AgNbS3 (R-3)

AgNbS3 was built from LiNbS3 (R3c; itself made from NaNbO3 by substitution) by replacing Li by Ag, then rearranging the Ag and Nb atoms into a pattern of space group R3.

Structure relaxed by PBEsol in a DFT program. Relaxed separately: the machine-learned potential MACE-MPA-0 and r2SCAN.

Computing times, on virtual CPUs of a shared Intel Xeon (Granite Rapids) server
Method | k-points | One run
PBEsol | 4×4×4 | 98 s on 1 CPU
r2SCAN | 4×4×4 | 96 s on 1 CPU
MACE-MPA-0 | n/a | under 1 s on 1 CPU
One run is the wall time to compute the 20-atom cell from scratch, at fixed geometry with those k-points, plus any analysis of its bands, orbitals and charges, which differs between methods.

The formation energy's elemental references include the S8 molecule.

Property | Method and value
Formation energy (eV/atom) | PBEsol gives −0.592, MACE-MPA-0 gives −0.529, r2SCAN gives −0.719
Volume per atom (Å³) | PBEsol gives 19.57, MACE-MPA-0 gives 21.21, r2SCAN gives 20.79

It has no band gap in PBEsol.

At 0 K, MACE-MPA-0 finds a vibration that is very soft or unstable. In PBEsol another ordering, of space group R3, lies 3 meV/atom lower.

data_AgNbS3
_symmetry_space_group_name_H-M 'R-3'
_symmetry_Int_Tables_number 148
_cell_length_a 6.179
_cell_length_b 6.179
_cell_length_c 35.504
_cell_angle_alpha 90
_cell_angle_beta 90
_cell_angle_gamma 120
loop_
_atom_site_label
_atom_site_fract_x
_atom_site_fract_y
_atom_site_fract_z
Ag1 0 0 0.1701
Nb1 0 0 0.3344
Ag2 0 0 0.0769
Nb2 0 0 0.4274
S1 0.0047 0.3625 0.0408
S2 0.0022 0.3426 0.2101

Nb has 6 S at 2.27 to 2.72 Å; Ag has 6 S at 2.54 to 2.64 Å.